Relaxed structures: Cs2LiScCl6

In Cs2LiScCl6, every Sc atom was replaced by In or Lu. Each began in the structure of Cs2LiScCl6, and the atoms and the lattice relaxed within its symmetry.

Cs2LiScCl6 (R-3m), relaxed in r2SCAN (VASP):
{"group": "R-3m", "cell": {"a": 7.309, "c": 35.961}, "sites": [["Cl", "18h", 0.0096, 0.5048, 0.7065], ["Cl", "18h", 0.0193, 0.5096, 0.125], ["Cs", "6c", 0, 0, 0.1262], ["Cs", "6c", 0, 0, 0.2891], ["Li", "6c", 0, 0, 0.4107], ["Sc", "3a", 0, 0, 0], ["Sc", "3b", 0, 0, 0.5]]}

Cs2LiScCl6 (R-3m), relaxed in LDA (VASP):
{"group": "R-3m", "cell": {"a": 7.04, "c": 34.801}, "sites": [["Cl", "18h", 0.0051, 0.5025, 0.7072], ["Cl", "18h", 0.0113, 0.5057, 0.1247], ["Cs", "6c", 0, 0, 0.126], ["Cs", "6c", 0, 0, 0.2897], ["Li", "6c", 0, 0, 0.4114], ["Sc", "3a", 0, 0, 0], ["Sc", "3b", 0, 0, 0.5]]}

Cs2LiScCl6 (R-3m), relaxed in PBE (CP2K):
{"group": "R-3m", "cell": {"a": 7.453, "c": 36.604}, "sites": [["Cl", "18h", 0.0141, 0.5071, 0.7061], ["Cl", "18h", 0.025, 0.5125, 0.1254], ["Cs", "6c", 0, 0, 0.1258], ["Cs", "6c", 0, 0, 0.2898], ["Li", "6c", 0, 0, 0.4118], ["Sc", "3a", 0, 0, 0], ["Sc", "3b", 0, 0, 0.5]]}

Cs2LiInCl6 (R-3m), relaxed in r2SCAN (VASP):
{"group": "R-3m", "cell": {"a": 7.336, "c": 36.29}, "sites": [["Cl", "18h", 0.0074, 0.5037, 0.7069], ["Cl", "18h", 0.0166, 0.5083, 0.1246], ["Cs", "6c", 0, 0, 0.1258], ["Cs", "6c", 0, 0, 0.2902], ["In", "3a", 0, 0, 0], ["In", "3b", 0, 0, 0.5], ["Li", "6c", 0, 0, 0.4122]]}

Cs2LiInCl6 (R-3m), relaxed in LDA (VASP):
{"group": "R-3m", "cell": {"a": 7.075, "c": 35.224}, "sites": [["Cl", "18h", 0.0016, 0.5008, 0.7076], ["Cl", "18h", 0.0073, 0.5036, 0.1242], ["Cs", "6c", 0, 0, 0.1257], ["Cs", "6c", 0, 0, 0.2907], ["In", "3a", 0, 0, 0], ["In", "3b", 0, 0, 0.5], ["Li", "6c", 0, 0, 0.4128]]}

Cs2LiInCl6 (R-3m), relaxed in PBE (CP2K):
{"group": "R-3m", "cell": {"a": 7.506, "c": 37.172}, "sites": [["Cl", "18h", 0.0102, 0.5051, 0.7065], ["Cl", "18h", 0.0215, 0.5108, 0.1247], ["Cs", "6c", 0, 0, 0.1251], ["Cs", "6c", 0, 0, 0.2917], ["In", "3a", 0, 0, 0], ["In", "3b", 0, 0, 0.5], ["Li", "6c", 0, 0, 0.4135]]}
